Relaxed structures: RuCoPtSi6

Biaxial strain was applied to RuCoPtSi6 in the (100) plane. Positive strain is tensile. Indices refer to the conventional cell of the ordered crystal (Imm2). The atoms and the rest of the lattice relaxed, so that the only stress is the imposed one.

RuCoPtSi6 (Imm2), -1% biaxial strain in the (100) plane, relaxed in PBE (VASP):
{"group": "Imm2", "cell": {"a": 3.926, "b": 5.866, "c": 11.403}, "sites": [["Co", "2a", 0, 0, 0.9988], ["Pt", "2a", 0, 0, 0.6595], ["Ru", "2a", 0, 0, 0.3411], ["Si", "4d", 0, 0.2305, 0.1632], ["Si", "4d", 0, 0.2491, 0.8412], ["Si", "4d", 0, 0.2851, 0.496]]}

RuCoPtSi6 (Imm2), -0.5% biaxial strain in the (100) plane, relaxed in PBE (VASP):
{"group": "Imm2", "cell": {"a": 3.901, "b": 5.896, "c": 11.461}, "sites": [["Co", "2a", 0, 0, 0.9989], ["Pt", "2a", 0, 0, 0.6601], ["Ru", "2a", 0, 0, 0.3405], ["Si", "4d", 0, 0.229, 0.1631], ["Si", "4d", 0, 0.2472, 0.8412], ["Si", "4d", 0, 0.2833, 0.496]]}

RuCoPtSi6 (Imm2), +0.5% biaxial strain in the (100) plane, relaxed in PBE (VASP):
{"group": "Imm2", "cell": {"a": 3.852, "b": 5.955, "c": 11.576}, "sites": [["Co", "2a", 0, 0, 0.9991], ["Pt", "2a", 0, 0, 0.661], ["Ru", "2a", 0, 0, 0.3393], ["Si", "4d", 0, 0.226, 0.1629], ["Si", "4d", 0, 0.2434, 0.8413], ["Si", "4d", 0, 0.2798, 0.4961]]}

RuCoPtSi6 (Imm2), +1% biaxial strain in the (100) plane, relaxed in PBE (VASP):
{"group": "Imm2", "cell": {"a": 3.824, "b": 5.985, "c": 11.634}, "sites": [["Co", "2a", 0, 0, 0.9992], ["Pt", "2a", 0, 0, 0.6615], ["Ru", "2a", 0, 0, 0.3387], ["Si", "4d", 0, 0.2245, 0.1627], ["Si", "4d", 0, 0.2414, 0.8414], ["Si", "4d", 0, 0.2778, 0.4962]]}

RuCoPtSi6 (Imm2), +1% biaxial strain in the (100) plane, other dimensions held, relaxed in PBE (VASP):
{"group": "Imm2", "cell": {"a": 3.877, "b": 5.985, "c": 11.634}, "sites": [["Co", "2a", 0, 0, 0.9991], ["Pt", "2a", 0, 0, 0.6611], ["Ru", "2a", 0, 0, 0.3392], ["Si", "4d", 0, 0.2261, 0.1629], ["Si", "4d", 0, 0.2441, 0.8414], ["Si", "4d", 0, 0.2799, 0.496]]}
